Relaxed structures: Ge

Biaxial strain was applied to pure Ge in the (0001) plane. Positive strain is tensile. The atoms and the rest of the lattice relaxed, so that the only stress is the imposed one.

Ge (P63/mmc), -2.4% biaxial strain in the (0001) plane, relaxed in PBE (GPAW):
{"group": "P6_3/mmc", "cell": {"a": 3.976, "c": 13.459}, "sites": [["Ge", "4e", 0, 0, 0.0922], ["Ge", "4f", "1/3", "2/3", 0.1569]]}

Ge (P63/mmc), -1.2% biaxial strain in the (0001) plane, relaxed in PBE (GPAW):
{"group": "P6_3/mmc", "cell": {"a": 4.025, "c": 13.403}, "sites": [["Ge", "4e", 0, 0, 0.0928], ["Ge", "4f", "1/3", "2/3", 0.1564]]}

Ge (P63/mmc), +1.2% biaxial strain in the (0001) plane, relaxed in PBE (GPAW):
{"group": "P6_3/mmc", "cell": {"a": 4.122, "c": 13.281}, "sites": [["Ge", "4e", 0, 0, 0.0939], ["Ge", "4f", "1/3", "2/3", 0.1552]]}

Ge (P63/mmc), +2.4% biaxial strain in the (0001) plane, relaxed in PBE (GPAW):
{"group": "P6_3/mmc", "cell": {"a": 4.171, "c": 13.23}, "sites": [["Ge", "4e", 0, 0, 0.0943], ["Ge", "4f", "1/3", "2/3", 0.1546]]}

Ge (P63/mmc), +2.4% biaxial strain in the (0001) plane, other dimensions held, relaxed in PBE (GPAW):
{"group": "P6_3/mmc", "cell": {"a": 4.171, "c": 13.345}, "sites": [["Ge", "4e", 0, 0, 0.094], ["Ge", "4f", "1/3", "2/3", 0.1549]]}
